Cubic La2CoSnO6 from first principles

La2CoSnO6 was modelled from La2CoTiO6 (Fm-3m) by replacing Ti by Sn.

Structure relaxed by PBE in our DFT code. Relaxed separately: the machine-learned potential MACE-MPA-0.

Computing times, on virtual CPUs of a shared Intel Xeon (Granite Rapids) server
Method | k-points | One run
PBE (our DFT code) | 7×7×7 | 65 s on 1 CPU
r2SCAN (our DFT code) | 7×7×7 | 2.2 min on 1 CPU
MACE-MPA-0 | n/a | under 1 s on 1 CPU
One run is the wall time to compute the 10-atom cell from scratch, at fixed geometry with those k-points, plus any analysis of its bands, orbitals and charges, which differs between methods.

A machine-learned potential finds that this structure, once disturbed, distorts and gains at least 178 meV per atom. The density of states is a broadened average over interpolated bands, and can be 20% or more from the value at the Fermi level itself. PBE often misses the gap of magnetic compounds like this one. The spins were started parallel, and another order may lie lower.

The crystal is cubic (Fm-3m). Its primitive cell in POSCAR format:
La2CoSnO6
1.0
0 4.0272 4.0272
4.0272 0 4.0272
4.0272 4.0272 0
O Sn Co La
6 1 1 2
Direct
0.2517 0.7483 0.2517
0.2517 0.7483 0.7483
0.7483 0.2517 0.7483
0.7483 0.2517 0.2517
0.7483 0.7483 0.2517
0.2517 0.2517 0.7483
0 0 0
0.5 0.5 0.5
0.75 0.75 0.75
0.25 0.25 0.25

Property | PBE | MACE-MPA-0
Formation energy (eV/atom) | −2.160 | n/a
Spin moment per atom (μB) | 0.29 | n/a
Volume per atom (Å³) | 13.06 | 13.04
Density of states at E_F (states/eV per atom) | 0.62 | n/a

It has no band gap in PBE, and the states at the Fermi level are mainly Co d. In VASP, PBE converged to another spin state.

At 0 K, MACE-MPA-0 finds it unstable, with imaginary vibration at the zone centre (down to 262i cm⁻¹).